Computed properties of SrScB12 (P4/mmm)

SrScB12 was modelled from SrZrB12 (P4/mmm; itself made from LaB6 by substitution) by replacing Zr by Sc.

How was it computed?
The geometry is from PBE (GPAW, 550 eV cutoff) under symmetry constraints. Values from the machine-learned potential PET-OMat-S follow a separate relaxation.

Computing times, on virtual CPUs of a shared server
Method | k-points | One run
PBE (GPAW) | 8×8×4 | 4.5 min on 4 CPUs
r2SCAN (VASP) | 8×8×4 | not given
PET-OMat-S | n/a | under 1 s on 1 CPU
One run is the wall time to compute the 14-atom cell from scratch, at fixed geometry with those k-points, plus any analysis of its bands, orbitals and charges, which differs between methods.

A machine-learned potential finds that this structure, once disturbed, distorts and gains at least 22 meV per atom. The density of states is a broadened average over interpolated bands, and can be 20% or more from the value at the Fermi level itself.

What does the calculation predict?
Formation energy (eV/atom): PBE gives −0.330, PET-OMat-S gives −0.324
Volume per atom (Å³): PBE gives 10.07, PET-OMat-S gives 10.06
Bulk modulus (GPa): PET-OMat-S gives 149
Density of states within 0.4 eV of E_F (states/eV per atom): PBE gives 0.11

It has no band gap in PBE, and the states at the Fermi level are mainly Sc d.

What is known of its stability?
At 0 K, PET-OMat-S finds it unstable, with imaginary vibration at the zone centre (down to 155i cm⁻¹).

Where are the atoms?
The crystal is tetragonal, P4/mmm (No. 123), with a = 4.130 Å, c = 8.263 Å. Its sites are B 2h (1/2, 1/2, 0.402), 2h (1/2, 1/2, 0.103), 8t (0.200, 1/2, 0.255); Sr 1a (0, 0, 0); Sc 1b (0, 0, 1/2).